Relaxed structures: Ge3Si

In Ge3Si, every Si atom was replaced by C or Sn. Each began in the structure of Ge3Si, and the atoms and the lattice relaxed within its symmetry.

Ge3Si (R3m), relaxed in PBEsol (VASP):
{"group": "R3m", "cell": {"a": 3.963, "c": 19.413}, "sites": [["Ge", "3a", 0, 0, 0.3765], ["Ge", "3a", 0, 0, 0.8734], ["Ge", "3a", 0, 0, 0], ["Si", "3a", 0, 0, 0.5001]]}

Ge3Si (R3m), relaxed in SCAN+rVV10 (VASP):
{"group": "R3m", "cell": {"a": 3.946, "c": 19.334}, "sites": [["Ge", "3a", 0, 0, 0.3766], ["Ge", "3a", 0, 0, 0.8734], ["Ge", "3a", 0, 0, 0.9999], ["Si", "3a", 0, 0, 0.5001]]}

Ge3C (R3m), relaxed in PBEsol (VASP):
{"group": "R3m", "cell": {"a": 3.604, "c": 18.208}, "sites": [["C", "3a", 0, 0, 0.4987], ["Ge", "3a", 0, 0, 0.3895], ["Ge", "3a", 0, 0, 0.8638], ["Ge", "3a", 0, 0, 0.998]]}

Ge3C (R3m), relaxed in SCAN+rVV10 (VASP):
{"group": "R3m", "cell": {"a": 3.613, "c": 18.096}, "sites": [["C", "3a", 0, 0, 0.5015], ["Ge", "3a", 0, 0, 0.0014], ["Ge", "3a", 0, 0, 0.1357], ["Ge", "3a", 0, 0, 0.6114]]}

Ge3Sn (R3m), relaxed in PBEsol (VASP):
{"group": "R3m", "cell": {"a": 4.171, "c": 20.492}, "sites": [["Ge", "3a", 0, 0, 0.0001], ["Ge", "3a", 0, 0, 0.1199], ["Ge", "3a", 0, 0, 0.6296], ["Sn", "3a", 0, 0, 0.5004]]}
